Relaxed structures: YInTe2Cl2

Sheets with different numbers of (100) layers were taken from layered YInTe2Cl2, stacked as in the bulk. Indices refer to the conventional cell of the ordered crystal (Pc). Each sheet stands free in vacuum, and its atoms and in-plane lattice relaxed.

A sheet of YInTe2Cl2 (Pc), 1 layer, relaxed in PBE+D3(BJ) (VASP):
12
Lattice="7.7222 0 0 0 7.9678 0 0 0 16.58" pbc="T T F"
Te 6.852 2.681 6.478
Te 2.991 5.287 6.478
Cl 3.021 1.383 6.691
Cl 6.882 6.585 6.691
Y 1.717 3.106 8.222
Y 5.578 4.861 8.222
In 6.564 0.653 8.299
In 2.703 7.314 8.299
Cl 3.972 3.388 9.731
Cl 0.111 4.58 9.731
Te 1.04 0.667 10.069
Te 4.902 7.301 10.069

A sheet of YInTe2Cl2 (Pc), 2 layers, relaxed in PBE+D3(BJ) (VASP):
24
Lattice="7.7058 0 0 0 7.9653 0 0 0 23.0954" pbc="T T F"
Te 6.821 2.697 6.459
Te 2.968 5.269 6.459
Cl 2.999 1.362 6.663
Cl 6.852 6.603 6.663
Y 1.706 3.078 8.195
Y 5.559 4.888 8.195
In 6.507 0.672 8.279
In 2.654 7.294 8.279
Cl 3.978 3.382 9.698
Cl 0.125 4.583 9.698
Te 0.999 0.653 10.052
Te 4.852 7.312 10.052
Te 2.599 2.685 13.025
Te 6.452 5.28 13.025
Cl 6.472 1.384 13.222
Cl 2.619 6.582 13.222
In 2.294 0.658 14.837
Y 5.178 3.105 14.764
Y 1.325 4.86 14.764
In 6.147 7.307 14.837
Cl 7.437 3.373 16.271
Cl 3.584 4.592 16.271
Te 4.494 0.67 16.607
Te 0.641 7.296 16.607
